Relaxed structures: Ba2BiTaO6

In Ba2BiTaO6, one Bi atom in 4 was replaced by V or Pt. All runs used one cell of 40 atoms, in which the atoms and the lattice relaxed.

V substituting for Bi in Ba2BiTaO6 (R-3), 1 in 4, spin-polarized, relaxed in r2SCAN:
{"group": "R-3", "cell": {"a": 11.996, "c": 14.599}, "sites": [["Ba", "6c", 0, 0, 0.2502], ["Ba", "18f", 0.0122, 0.5059, 0.7487], ["Bi", "9e", 0, 0.5, 0], ["O", "18f", 0.0034, 0.2732, 0.7678], ["O", "18f", 0.0253, 0.7839, 0.7457], ["O", "18f", 0.0397, 0.8886, 0.421], ["O", "18f", 0.0805, 0.1692, 0.9154], ["Ta", "3b", 0, 0, 0.5], ["Ta", "9d", 0, 0.5, 0.5], ["V", "3a", 0, 0, 0]]}

V substituting for Bi in Ba2BiTaO6 (R-3), 1 in 4, spin-polarized, relaxed in PBEsol:
{"group": "R-3", "cell": {"a": 11.923, "c": 14.496}, "sites": [["Ba", "6c", 0, 0, 0.2516], ["Ba", "18f", 0.0143, 0.5066, 0.7485], ["Bi", "9e", 0, 0.5, 0], ["O", "18f", 0.001, 0.2757, 0.7702], ["O", "18f", 0.0279, 0.7886, 0.743], ["O", "18f", 0.0348, 0.8845, 0.4203], ["O", "18f", 0.0803, 0.1683, 0.9157], ["Ta", "3b", 0, 0, 0.5], ["Ta", "9d", 0, 0.5, 0.5], ["V", "3a", 0, 0, 0]]}

V substituting for Bi in Ba2BiTaO6 (R-3), 1 in 4, spin-polarized, relaxed in r2SCAN+rVV10:
{"group": "R-3", "cell": {"a": 11.958, "c": 14.54}, "sites": [["Ba", "6c", 0, 0, 0.2504], ["Ba", "18f", 0.0124, 0.506, 0.7488], ["Bi", "9e", 0, 0.5, 0], ["O", "18f", 0.003, 0.2736, 0.768], ["O", "18f", 0.0256, 0.7845, 0.7451], ["O", "18f", 0.0391, 0.8879, 0.4209], ["O", "18f", 0.0804, 0.1689, 0.9154], ["Ta", "3b", 0, 0, 0.5], ["Ta", "9d", 0, 0.5, 0.5], ["V", "3a", 0, 0, 0]]}

Pt substituting for Bi in Ba2BiTaO6 (R-3), 1 in 4, spin-polarized, relaxed in r2SCAN:
{"group": "R-3", "cell": {"a": 12.035, "c": 14.624}, "sites": [["Ba", "6c", 0, 0, 0.2498], ["Ba", "18f", 0.011, 0.505, 0.7487], ["Bi", "9e", 0, 0.5, 0], ["O", "18f", 0.0035, 0.274, 0.7675], ["O", "18f", 0.0247, 0.7846, 0.746], ["O", "18f", 0.0398, 0.8888, 0.4211], ["O", "18f", 0.0812, 0.1737, 0.914], ["Pt", "3a", 0, 0, 0], ["Ta", "3b", 0, 0, 0.5], ["Ta", "9d", 0, 0.5, 0.5]]}

Pt substituting for Bi in Ba2BiTaO6 (R-3), 1 in 4, spin-polarized, relaxed in PBEsol:
{"group": "R-3", "cell": {"a": 11.967, "c": 14.518}, "sites": [["Ba", "6c", 0, 0, 0.2513], ["Ba", "18f", 0.0127, 0.5055, 0.7487], ["Bi", "9e", 0, 0.5, 0], ["O", "18f", 0.0009, 0.2761, 0.7702], ["O", "18f", 0.0271, 0.7892, 0.7434], ["O", "18f", 0.035, 0.8849, 0.4204], ["O", "18f", 0.0815, 0.1734, 0.9145], ["Pt", "3a", 0, 0, 0], ["Ta", "3b", 0, 0, 0.5], ["Ta", "9d", 0, 0.5, 0.5]]}

Pt substituting for Bi in Ba2BiTaO6 (R-3), 1 in 4, spin-polarized, relaxed in r2SCAN+rVV10:
{"group": "R-3", "cell": {"a": 11.997, "c": 14.564}, "sites": [["Ba", "6c", 0, 0, 0.2497], ["Ba", "18f", 0.0113, 0.5052, 0.7488], ["Bi", "9e", 0, 0.5, 0], ["O", "18f", 0.003, 0.2742, 0.7678], ["O", "18f", 0.025, 0.7851, 0.7454], ["O", "18f", 0.0391, 0.8881, 0.421], ["O", "18f", 0.0815, 0.1735, 0.914], ["Pt", "3a", 0, 0, 0], ["Ta", "3b", 0, 0, 0.5], ["Ta", "9d", 0, 0.5, 0.5]]}
